Computed properties of SrZrAs2O8 (C2/m)

The starting structure is a calculated one, made by putting other elements into a structure from the Materials Project or the Crystallography Open Database and relaxing it with the learned potential PET-OMat.

Method
Our DFT code relaxed the cell in HSE06, with our DFT code's soft PAW datasets, plane waves to 420 eV, Gaussian smearing of 0.02 eV, and energies, forces and stresses corrected to twice the k-points along each axis by r2SCAN's change. A copy was also relaxed with r2SCAN (our DFT code) and the machine-learned potential SevenNet-l3i5+D3(BJ).

Computing times, on virtual CPUs of a shared AMD EPYC server
Method | k-points | One run
HSE06 (our DFT code) | 4×4×3 | 50 s on 2 CPUs
r2SCAN (our DFT code) | 6×6×4 | 67 s on 1 CPU
r2SCAN+rVV10 (our DFT code) | 6×6×4 | 38 s on 1 CPU
TM (VASP) | 6×6×4 | not given
PBE0-1/3 (our DFT code) | 4×4×3 | 75 s on 2 CPUs
HSE06+BSE (VASP) | 5×5×3 | not given
SevenNet-l3i5+D3(BJ) | n/a | under 1 s on 1 CPU
One run is the wall time to compute the 12-atom cell from scratch, at fixed geometry with those k-points, plus any analysis of its bands, orbitals and charges, which differs between methods. Semilocal runs correct the energies, forces and stresses of HSE06 (our DFT code) and PBE0-1/3 (our DFT code) for a coarse k-mesh, and a single run's time leaves them out. The time of a method with +BSE in its name includes its semilocal bands and screening, but not the run whose gap it borrows.

The HSE06 k-mesh is coarse, which can put its gap about 0.05 eV off.

Properties
Property | HSE06 | r2SCAN | SevenNet-l3i5+D3(BJ)
Band gap (eV) | 5.47 | 4.19 | n/a
Formation energy (eV/atom) | −2.277 | −2.376 | −2.178
Volume per atom (Å³) | 15.25 | 14.99 | 15.20
Bulk modulus (GPa) | 55 | 56 | 52

In HSE06 the gap is direct. PBE0-1/3 typically makes a semiconductor's gap 1.1 eV too wide. The hybrid PBE0-1/3 in our DFT code disagrees on the band gap, giving 7.22 eV. Excitons were added by the Bethe-Salpeter equation (HSE06+BSE, in VASP), on r2SCAN bands moved rigidly to the gap of HSE06. In tests, such excitons' binding energies lay 10 to 90% above those of published calculations. The ions are held still. In a polar crystal their screening weakens the real binding, at times severalfold if it is well under 1 eV. The equation's k-mesh and limited bands can put its refractive index 5% off, or 10% near the absorption edge. HSE06's gap is often 1 to 3 eV too narrow in a wide-gap crystal, and about 1 eV in a thin film, which puts the excitons too low by as much, and an index up to 15% too high. In HSE06+BSE, the lowest direct exciton's binding energy is 1.04 eV, the lowest bright exciton's energy is 4.47 eV and the mean refractive index at 589 nm is 1.83. The binding energy counts from the smallest direct gap, and that exciton is dark or weak.

Stability
At 0 K, PBEsol in our DFT code finds it unstable, with imaginary vibration at the zone centre (down to 41i cm⁻¹).

Structure
The crystal is monoclinic (C2/m). Its primitive cell in fractional coordinates:
a, b, c = 5.121, 5.121, 7.624 Å; α, β, γ = 91.04°, 91.04°, 66.22°
O 0.2313 0.2313 0.56
O 0.7687 0.7687 0.44
O 0.2874 0.2874 0.9252
O 0.7126 0.7126 0.0748
O 0.7756 0.2793 0.2967
O 0.2244 0.7207 0.7033
O 0.7207 0.2244 0.7033
O 0.2793 0.7756 0.2967
As 0.3606 0.3606 0.7278
As 0.6394 0.6394 0.2722
Sr 0 0 0
Zr 0 0 0.5